Computed properties of TiHf2S2Se4 (C2)

This crystal was built from SnPt2S2Se4 (C2; itself made from PtSe2 by substitution) by replacing Pt by Hf, then replacing Sn by Ti.

How was it computed?
The geometry is from r2SCAN+rVV10 (our DFT code, 500 eV cutoff) under symmetry constraints. Single-point runs followed with the hybrid HSE06 (our DFT code). Values from rVV10 (our DFT code) follow a separate relaxation.

Computing times, on virtual CPUs of a shared AMD EPYC server
Method | k-points | One run
r2SCAN+rVV10 (our DFT code) | 6×6×6 | 97 s on 2 CPUs
rVV10 (our DFT code) | 6×6×6 | 1.7 min on 1 CPU
r2SCAN (VASP) | 6×6×6 | not given
HSE06 (our DFT code) | 6×6×6 | 1.7 min on 8 CPUs
PBEsol+DMFT (w2dynamics) | 6×6×6 | not given
One run is the wall time to compute the 9-atom cell from scratch, at fixed geometry with those k-points, plus any analysis of its bands, orbitals and charges, which differs between methods. DMFT's k-points and times are for primitive cells, which can have fewer atoms, and one run covers its bands and all the iterations of its loop.

The formation energy's elemental references include the S8 molecule.

Where are the atoms?
The crystal is monoclinic (C2). Its primitive cell in POSCAR format:
TiHf2S2Se4
1.0
3.161 -5.4639 -0.0046
3.161 5.4639 -0.0046
-0.0035 0 6.0983
S Se Ti Hf
2 4 1 2
Direct
0.0031 0.3269 0.2279
0.6731 0.9969 0.7721
0.3245 0.3229 0.7435
0.9989 0.6784 0.7444
0.6771 0.6755 0.2565
0.3216 0.0011 0.2556
0.9969 0.0031 0
0.6709 0.3291 0
0.334 0.666 0

What does the calculation predict?
Property | r2SCAN+rVV10 | HSE06 | rVV10
Band gap (eV) | 0.44 | 0.89 | 0.16
Formation energy (eV/atom) | −1.559 | n/a | −1.332
Volume per atom (Å³) | 23.41 | n/a | 23.86
Harmonic-mean electron mass (m_e) | n/a | 0.547 | n/a
Harmonic-mean hole mass (m_e) | 0.27 | 0.27 | n/a

In r2SCAN+rVV10 the gap is indirect; the valence edge is mainly Se p and S p; the conduction edge is mainly Ti d and Hf d. Dynamical mean-field theory (PBEsol+DMFT in w2dynamics; U = 3.7 eV and J = 0.57 eV on Ti d; a static U of 3 eV on S p and 3 eV on Se p) describes the paramagnet at 600 K. Such results depend on U and J, and a gap is typically 0.6 eV off. The paramagnet is an insulator, whose states are 4% Ti d just below the gap and 67% just above. It has a gap of about 0.4 eV and no large unscreened d moment.

What is known of its stability?
At 0 K, r2SCAN+rVV10 finds no imaginary vibration at the zone centre.